Crystal record: Pt2V2S7Te (P3m1)

This crystal was derived from Mo2V2S7Te (P3m1; itself made from MoS2 by substitution) by replacing Mo by Pt.

GPAW relaxed the cell in PBE+D3(BJ), with GPAW's PBE PAW data sets, plane waves to 500 eV, Gaussian smearing of 0.1 eV, D3(BJ) dispersion. That geometry also served for LDA (VASP).

Computing times, on virtual CPUs of a shared server
Method | k-points | One run
PBE+D3(BJ) (GPAW) | 11×11×1 | 3 min on 8 CPUs
LDA (VASP) | 11×11×1 | not given
One run is the wall time to compute the 12-atom cell from scratch, at fixed geometry with those k-points, plus any analysis of its bands, orbitals and charges, which differs between methods.

A machine-learned potential finds that this structure, once disturbed, distorts and gains at least 54 meV per atom. The density of states is a broadened average over interpolated bands, and can be 20% or more from the value at the Fermi level itself. The formation energy's elemental references include the S8 molecule. The spins were started parallel, and another order may lie lower.

The crystal is trigonal, P3m1 (No. 156), with a = 3.266 Å, c = 22.808 Å. Its sites are S 1a (0, 0, 0.1800), 1b (1/3, 2/3, 0.4622), 1a (0, 0, 0.0532), 1b (1/3, 2/3, 0.8051), 1a (0, 0, 0.6927), 1b (1/3, 2/3, 0.9313), 1a (0, 0, 0.5588); V 1b (1/3, 2/3, 0.1162), 1a (0, 0, 0.8687); Pt 1a (0, 0, 0.3978), 1b (1/3, 2/3, 0.6277); Te 1b (1/3, 2/3, 0.3064).

Formation energy (eV/atom): PBE+D3(BJ) gives −0.433
Spin moment per atom (μB): PBE+D3(BJ) gives 0.11, LDA gives 0.06
Volume per atom (Å³): PBE+D3(BJ) gives 17.56
Density of states within 0.4 eV of E_F (states/eV per atom): PBE+D3(BJ) gives 0.58, LDA gives 0.65

It has no band gap in PBE+D3(BJ), and the states at the Fermi level are mainly V d, S p and Pt d.